Relaxed structures: Sr2RuAlO6

In Sr2RuAlO6, every Al atom was replaced by B, Ga, In or Tl. Each began in the structure of Sr2RuAlO6, and the atoms and the lattice relaxed within its symmetry.

Sr2RuAlO6 (Fm-3m), spin-polarized, not the ground state, relaxed in SCAN+rVV10 (VASP):
{"group": "Fm-3m", "cell": {"a": 7.681}, "sites": [["Al", "4a", 0, 0, 0], ["O", "24e", 0, 0, 0.2468], ["Ru", "4b", 0, 0, 0.5], ["Sr", "8c", 0.25, 0.25, 0.25]]}

Sr2RuBO6 (Fm-3m), spin-polarized, not the ground state, unstable to distortion according to a learned potential, relaxed in PBEsol (our DFT code) (doubtful):
{"group": "Fm-3m", "cell": {"a": 7.396}, "sites": [["B", "4a", 0, 0, 0], ["O", "24e", 0, 0, 0.2342], ["Ru", "4b", 0, 0, 0.5], ["Sr", "8c", 0.25, 0.25, 0.25]]}

Sr2RuBO6 (Fm-3m), spin-polarized, not the ground state, unstable to distortion according to a learned potential, relaxed in SCAN+rVV10 (VASP):
{"group": "Fm-3m", "cell": {"a": 7.444}, "sites": [["B", "4a", 0, 0, 0], ["O", "24e", 0, 0, 0.2359], ["Ru", "4b", 0, 0, 0.5], ["Sr", "8c", 0.25, 0.25, 0.25]]}

Sr2RuBO6 (Fm-3m), spin-polarized, not the ground state, unstable to distortion according to a learned potential, relaxed in HSE06 (our DFT code):
{"group": "Fm-3m", "cell": {"a": 7.422}, "sites": [["B", "4a", 0, 0, 0], ["O", "24e", 0, 0, 0.237], ["Ru", "4b", 0, 0, 0.5], ["Sr", "8c", 0.25, 0.25, 0.25]]}

Sr2RuBO6 (Fm-3m), spin-polarized, not the ground state, unstable to distortion according to a learned potential, relaxed in HSE12s (our DFT code):
{"group": "Fm-3m", "cell": {"a": 7.385}, "sites": [["B", "4a", 0, 0, 0], ["O", "24e", 0, 0, 0.2374], ["Ru", "4b", 0, 0, 0.5], ["Sr", "8c", 0.25, 0.25, 0.25]]}

Sr2RuGaO6 (Fm-3m), spin-polarized, not the ground state, unstable to distortion according to a learned potential, relaxed in PBEsol (our DFT code):
{"group": "Fm-3m", "cell": {"a": 7.78}, "sites": [["Ga", "4a", 0, 0, 0], ["O", "24e", 0, 0, 0.2512], ["Ru", "4b", 0, 0, 0.5], ["Sr", "8c", 0.25, 0.25, 0.25]]}

Sr2RuGaO6 (Fm-3m), spin-polarized, not the ground state, unstable to distortion according to a learned potential, relaxed in SCAN+rVV10 (VASP):
{"group": "Fm-3m", "cell": {"a": 7.791}, "sites": [["Ga", "4a", 0, 0, 0], ["O", "24e", 0, 0, 0.251], ["Ru", "4b", 0, 0, 0.5], ["Sr", "8c", 0.25, 0.25, 0.25]]}

Sr2RuGaO6 (Fm-3m), spin-polarized, not the ground state, unstable to distortion according to a learned potential, relaxed in HSE06 (our DFT code):
{"group": "Fm-3m", "cell": {"a": 7.786}, "sites": [["Ga", "4a", 0, 0, 0], ["O", "24e", 0, 0, 0.2523], ["Ru", "4b", 0, 0, 0.5], ["Sr", "8c", 0.25, 0.25, 0.25]]}

Sr2RuGaO6 (Fm-3m), spin-polarized, not the ground state, unstable to distortion according to a learned potential, relaxed in HSE12s (our DFT code):
{"group": "Fm-3m", "cell": {"a": 7.745}, "sites": [["Ga", "4a", 0, 0, 0], ["O", "24e", 0, 0, 0.2525], ["Ru", "4b", 0, 0, 0.5], ["Sr", "8c", 0.25, 0.25, 0.25]]}

Sr2RuInO6 (Fm-3m), spin-polarized, not the ground state, unstable to distortion according to a learned potential, relaxed in PBEsol (our DFT code):
{"group": "Fm-3m", "cell": {"a": 8.049}, "sites": [["In", "4a", 0, 0, 0], ["O", "24e", 0, 0, 0.2605], ["Ru", "4b", 0, 0, 0.5], ["Sr", "8c", 0.25, 0.25, 0.25]]}

Sr2RuInO6 (Fm-3m), spin-polarized, not the ground state, unstable to distortion according to a learned potential, relaxed in SCAN+rVV10 (VASP):
{"group": "Fm-3m", "cell": {"a": 8.058}, "sites": [["In", "4a", 0, 0, 0], ["O", "24e", 0, 0, 0.2603], ["Ru", "4b", 0, 0, 0.5], ["Sr", "8c", 0.25, 0.25, 0.25]]}

Sr2RuInO6 (Fm-3m), spin-polarized, not the ground state, unstable to distortion according to a learned potential, relaxed in HSE06 (our DFT code):
{"group": "Fm-3m", "cell": {"a": 8.052}, "sites": [["In", "4a", 0, 0, 0], ["O", "24e", 0, 0, 0.2613], ["Ru", "4b", 0, 0, 0.5], ["Sr", "8c", 0.25, 0.25, 0.25]]}

Sr2RuInO6 (Fm-3m), spin-polarized, not the ground state, unstable to distortion according to a learned potential, relaxed in HSE12s (our DFT code):
{"group": "Fm-3m", "cell": {"a": 8.011}, "sites": [["In", "4a", 0, 0, 0], ["O", "24e", 0, 0, 0.2614], ["Ru", "4b", 0, 0, 0.5], ["Sr", "8c", 0.25, 0.25, 0.25]]}

Sr2RuTlO6 (Fm-3m), spin-polarized, not the ground state, unstable to distortion according to a learned potential, relaxed in PBEsol (our DFT code):
{"group": "Fm-3m", "cell": {"a": 8.181}, "sites": [["O", "24e", 0, 0, 0.2645], ["Ru", "4b", 0, 0, 0.5], ["Sr", "8c", 0.25, 0.25, 0.25], ["Tl", "4a", 0, 0, 0]]}

Sr2RuTlO6 (Fm-3m), spin-polarized, not the ground state, unstable to distortion according to a learned potential, relaxed in SCAN+rVV10 (VASP):
{"group": "Fm-3m", "cell": {"a": 8.189}, "sites": [["O", "24e", 0, 0, 0.2643], ["Ru", "4b", 0, 0, 0.5], ["Sr", "8c", 0.25, 0.25, 0.25], ["Tl", "4a", 0, 0, 0]]}

Sr2RuTlO6 (Fm-3m), spin-polarized, not the ground state, unstable to distortion according to a learned potential, relaxed in HSE06 (our DFT code):
{"group": "Fm-3m", "cell": {"a": 8.178}, "sites": [["O", "24e", 0, 0, 0.265], ["Ru", "4b", 0, 0, 0.5], ["Sr", "8c", 0.25, 0.25, 0.25], ["Tl", "4a", 0, 0, 0]]}

Sr2RuTlO6 (Fm-3m), spin-polarized, not the ground state, unstable to distortion according to a learned potential, relaxed in HSE12s (our DFT code):
{"group": "Fm-3m", "cell": {"a": 8.135}, "sites": [["O", "24e", 0, 0, 0.2651], ["Ru", "4b", 0, 0, 0.5], ["Sr", "8c", 0.25, 0.25, 0.25], ["Tl", "4a", 0, 0, 0]]}

Sr2RuInO6 (Fm-3m), held on the lattice of Sr2RuAlO6, spin-polarized, relaxed in r2SCAN (our DFT code):
{"group": "Fm-3m", "cell": {"a": 7.701}, "sites": [["In", "4a", 0, 0, 0], ["O", "24e", 0, 0, 0.2585], ["Ru", "4b", 0, 0, 0.5], ["Sr", "8c", 0.25, 0.25, 0.25]]}

Sr2RuInO6 (Fm-3m), held on the lattice of Sr2RuAlO6, spin-polarized, relaxed in PBEsol (our DFT code):
{"group": "Fm-3m", "cell": {"a": 7.667}, "sites": [["In", "4a", 0, 0, 0], ["O", "24e", 0, 0, 0.2585], ["Ru", "4b", 0, 0, 0.5], ["Sr", "8c", 0.25, 0.25, 0.25]]}

Sr2RuInO6 (Fm-3m), held on the lattice of Sr2RuAlO6, spin-polarized, relaxed in SCAN+rVV10 (VASP):
{"group": "Fm-3m", "cell": {"a": 7.681}, "sites": [["In", "4a", 0, 0, 0], ["O", "24e", 0, 0, 0.2585], ["Ru", "4b", 0, 0, 0.5], ["Sr", "8c", 0.25, 0.25, 0.25]]}

Sr2RuInO6 (Fm-3m), held on the lattice of Sr2RuAlO6, spin-polarized, relaxed in HSE06 (our DFT code):
{"group": "Fm-3m", "cell": {"a": 7.678}, "sites": [["In", "4a", 0, 0, 0], ["O", "24e", 0, 0, 0.2592], ["Ru", "4b", 0, 0, 0.5], ["Sr", "8c", 0.25, 0.25, 0.25]]}

Sr2RuInO6 (Fm-3m), held on the lattice of Sr2RuAlO6, spin-polarized, relaxed in HSE12s (our DFT code):
{"group": "Fm-3m", "cell": {"a": 7.64}, "sites": [["In", "4a", 0, 0, 0], ["O", "24e", 0, 0, 0.2593], ["Ru", "4b", 0, 0, 0.5], ["Sr", "8c", 0.25, 0.25, 0.25]]}
